Ti3VO6 (Cmmm)

The starting structure is that of CoPt3O6 (Cmmm), with Co replaced by V, and Pt replaced by Ti.

Method
VASP relaxed the atoms and the lattice in PBE+U, with PBE PAW potentials (O, Ti_pv, V_pv), a 520 eV cutoff, Gaussian smearing of 0.05 eV, U = 3.25 eV on V d and 4×4×4 k-points along the computed cell's own vectors. r2SCAN was run once at that geometry, with no U, from the same starting spins. The spins are collinear and spin–orbit coupling is left out, so no moment has an orbital part. An atom's moment is the part within a sphere round it, so the atoms' moments needn't add up to the cell's. In a test, such moments on V to Ni lay typically 0.2 to 0.4 μB from measured ordered moments. In a test, a search of spin orders like the one below ended with antiparallel spins for three in four known antiferromagnets, and with parallel ones for seven in eight ferromagnets.

Computing times, on virtual CPUs of a shared Intel Xeon server
Method | k-points | Work | Runs | Total CPU time
PBE+U (VASP) | 4×4×4 | 1 cell of 20 atoms, relaxed | 10 | 3.9 h
r2SCAN (VASP) | 4×4×4 | 1 cell of 20 atoms, fixed geometry | 1 | 39 min
A total includes any relaxation, mostly from another method's geometry, and further runs for band edges, spin states, other properties or references, whose cells and meshes can differ.

A machine-learned potential finds that the relaxed structure, once disturbed, distorts and gains about 26 meV per atom or more. In a metal, r2SCAN tends to overstate moments. The PBE+U formation energy is against the pure elements, each relaxed by the same method but with no U on V. It includes the fitted corrections of Wang et al. (2021) that the Materials Project uses: −0.687 eV for each O and −1.700 eV for each V. In a test on known compounds, such values lay typically 0.05 eV per atom from measured enthalpies, and over 0.18 in one case of ten. It doesn't show whether the crystal is stable against other compounds.

Results
Property | Method and value
Net spin moment of the 20-atom cell | PBE+U gives 0.00 μB, r2SCAN gives 0.00 μB
Formation energy | PBE+U gives −2.997 eV/atom
Volume | PBE+U gives 11.25 Å³ per atom

In PBE+U the state given has antiparallel spins that cancel, and no gap or one of under 0.1 eV. Its spins started with sizes of 3 μB on V. The cell was doubled to hold this order. The crystal was first relaxed from a start with parallel spins, and two other patterns of signs were then tried at that geometry. The lower lay 54 meV per atom of V below the first state, so it was relaxed in its turn and is the one given. The first had parallel spins, with a net moment of 7.00 μB for this cell. An order that wasn't tried may lie lower. The relaxation kept the symmetry of the atoms and their starting spins. Any distortions of under 0.02 Å were then averaged out.

Structure
The crystal is orthorhombic (Cmmm). Its 20-atom cell in POSCAR format:
Ti3VO6
1.0
0 0 6.1892
-3.6063 5.0404 -3.0946
-3.6063 -5.0404 3.0946
O Ti V
12 6 2
Direct
0.8441 0.3441 0.6559
0.1559 0.6559 0.3441
0.1185 0.0619 0.3248
0.3815 0.9381 0.6752
0.3815 0.3248 0.0619
0.1185 0.6752 0.9381
0.3441 0.3441 0.6559
0.6559 0.6559 0.3441
0.6185 0.0619 0.3248
0.8815 0.9381 0.6752
0.8815 0.3248 0.0619
0.6185 0.6752 0.9381
0.25 0 0
0.25 0 0.5
0.75 0.5 0
0.75 0 0
0.75 0 0.5
0.25 0.5 0
0.25 0.5 0.5
0.75 0.5 0.5

Spin moments in μB, in the same order of atoms:
PBE+U: 0.00 0.00 0.00 0.00 0.00 0.00 0.00 0.00 0.00 0.00 0.00 0.00 0.00 0.00 0.00 0.00 0.00 0.00 2.67 −2.67
r2SCAN: 0.00 0.00 0.00 0.00 0.00 0.00 0.00 0.00 0.00 0.00 0.00 0.00 0.00 0.00 0.00 0.00 0.00 0.00 2.56 −2.56